Ba3ZnAs2O (P4/mmm)

This crystal was modelled from Ba3ZnN2O (P4/mmm) by replacing N by As.

Method
VASP relaxed the cell in HSE06, with PBE PAW potentials (O, Zn, As, Ba_sv_GW), a 520 eV cutoff, Gaussian smearing of 0.02 eV, 25% exact exchange screened at 0.2 1/Å, and energies, forces and stresses corrected to twice the k-points along each axis by r2SCAN's change. A copy was also relaxed with r2SCAN (VASP) and the machine-learned potential SevenNet-l3i5.

Computing times, on virtual CPUs of a shared Intel Xeon server
Method | k-points | One run
HSE06 (VASP) | 3×3×2 | not given
r2SCAN (VASP) | 6×6×3 | not given
MS-B86bl (VASP) | 6×6×3 | not given
TASK (GPAW) | 6×6×3 | 31 min on 2 CPUs
B1WC (VASP) | 4×4×2 | not given
SevenNet-l3i5 | n/a | under 1 s on 1 CPU
One run is the wall time to compute the 7-atom cell from scratch, at fixed geometry with those k-points, plus any analysis of its bands, orbitals and charges, which differs between methods. Semilocal runs correct the energies, forces and stresses of HSE06 (VASP) for a coarse k-mesh, and a single run's time leaves them out.

A machine-learned potential finds that this structure, once disturbed, distorts and gains at least 53 meV per atom. The HSE06 k-mesh is coarse, which can put its gap about 0.05 eV off.

Structure
The crystal is tetragonal (P4/mmm). Its primitive cell in extended XYZ format, in Å:
7
Lattice="4.673 0 0 0 4.673 0 0 0 10.7085" pbc="T T T"
As 0 0 3.058
As 0 0 7.65
O 2.337 2.337 0
Zn 0 0 5.354
Ba 0 0 0
Ba 2.337 2.337 2.565
Ba 2.337 2.337 8.143

Properties
Band gap (eV): HSE06 gives 1.10, r2SCAN gives 0.72
Formation energy (eV/atom): HSE06 gives −1.364, r2SCAN gives −1.442, SevenNet-l3i5 gives −1.279
Volume per atom (Å³): HSE06 gives 33.41, r2SCAN gives 33.28, SevenNet-l3i5 gives 33.81
Bulk modulus (GPa): SevenNet-l3i5 gives 25
Harmonic-mean electron mass (m_e): HSE06 gives 0.471, r2SCAN gives 0.488
Harmonic-mean hole mass (m_e): HSE06 gives 0.33, r2SCAN gives 0.34

In HSE06 the gap is nearly direct; the valence edge is mainly As p; the conduction edge is mainly Ba d. TASK in the program GPAW disagrees on the band gap, giving 1.59 eV. WC in the program GPAW disagrees on the band gap, giving 0.28 eV.

Stability
At 0 K, PBEsol in the program VASP finds it unstable, with imaginary vibration at the zone centre (down to 129i cm⁻¹).